Relaxed structures: Mg3La3Ir2Au

One point defect at a time was put into Mg3La3Ir2Au: La vacancy; Mg-on-Ir antisite; Mg interstitial. The perfect cell has 27 atoms. Its lattice was held, and the atoms relaxed.

Mg3La3Ir2Au (P31m), relaxed in PBEsol:
{"group": "P31m", "cell": {"a": 7.552, "c": 4.094}, "sites": [["Au", "1a", 0, 0, 0.9998], ["Ir", "2b", "1/3", "2/3", 0.4997], ["La", "3c", 0, 0.5755, 0.0003], ["Mg", "3c", 0, 0.2453, 0.5]]}

A neutral La vacancy in Mg3La3Ir2Au (P31m), 27-atom cell, relaxed in PBEsol:
26
Lattice="7.5521 0 4.0944 -3.776 6.5403 4.0944 -3.776 -6.5403 4.0944" pbc="T T T"
Mg -1.76 0 2.042
Au 0.116 0 4.048
La -1.499 -2.712 4.084
La -1.499 2.712 4.084
La 3.206 0 4.222
Mg -2.684 -5.032 5.945
Mg -2.684 5.032 5.945
Ir -3.684 -2.404 5.992
Ir -3.684 2.404 5.992
Ir 3.832 -2.128 6.176
Ir 3.832 2.128 6.176
Ir 0.018 -4.154 6.251
Mg 0.826 -1.518 6.255
Mg 0.826 1.518 6.255
Ir 0.018 4.154 6.251
Mg -2.316 0 6.559
La 2.19 -3.785 8.131
La 3.25 0 8.149
La 2.19 3.785 8.131
La -1.637 -2.864 8.248
La -1.637 2.864 8.248
Au -0.093 0 8.339
Mg -2.392 0 9.876
Mg 1.103 -1.573 10.29
Mg 1.103 1.573 10.29
Au -0.144 0 12.125

A neutral Mg-on-Ir antisite in Mg3La3Ir2Au (P31m), 27-atom cell, relaxed in PBEsol:
{"group": "R3", "cell": {"a": 13.081, "c": 12.283}, "sites": [["Au", "9b", 0.001, 0.669, 0.0004], ["Ir", "3a", 0, 0, 0.1703], ["Ir", "3a", 0, 0, 0.8288], ["Ir", "9b", 0.0006, 0.3315, 0.4997], ["La", "9b", 0.1831, 0.465, 0.3428], ["La", "9b", 0.185, 0.4641, 0.989], ["La", "9b", 0.1886, 0.0499, 0.001], ["Mg", "3a", 0, 0, 0.4997], ["Mg", "9b", 0.0767, 0.5834, 0.1689], ["Mg", "9b", 0.0784, 0.5836, 0.8337], ["Mg", "9b", 0.0792, 0.8298, 0.8314]]}

A neutral Mg interstitial in Mg3La3Ir2Au (P31m), 27-atom cell, relaxed in PBEsol:
28
Lattice="7.5521 0 4.0944 -3.776 6.5403 4.0944 -3.776 -6.5403 4.0944" pbc="T T T"
Au 0.023 -0.04 0.087
Mg -0.339 -2.031 2.027
Mg 1.928 -0.722 2.027
Mg -1.808 0.194 2.334
Mg 0.736 1.663 2.334
Au 0.202 -0.351 4.082
La -1.717 2.973 4.172
La -1.763 -2.976 4.416
La 3.458 0.039 4.416
Mg -1.735 -0.004 5.958
Mg 0.871 1.501 5.958
Ir -3.732 1.966 5.979
Ir 0.163 4.215 5.979
Ir -0.125 -4.495 6.216
Ir -3.848 -2.224 6.186
Ir 3.955 -2.139 6.216
Mg 0.992 -1.718 6.221
Ir 3.85 2.221 6.186
La -4.192 0.136 7.886
La 1.979 3.699 7.886
La -1.666 2.886 8.033
Au -0.043 0.075 8.138
La 2.206 -3.82 8.232
La -1.515 -2.769 8.159
La 3.155 -0.072 8.159
Mg 0.88 -1.524 10.2
Mg -1.883 0.057 10.191
Mg 0.892 1.659 10.191
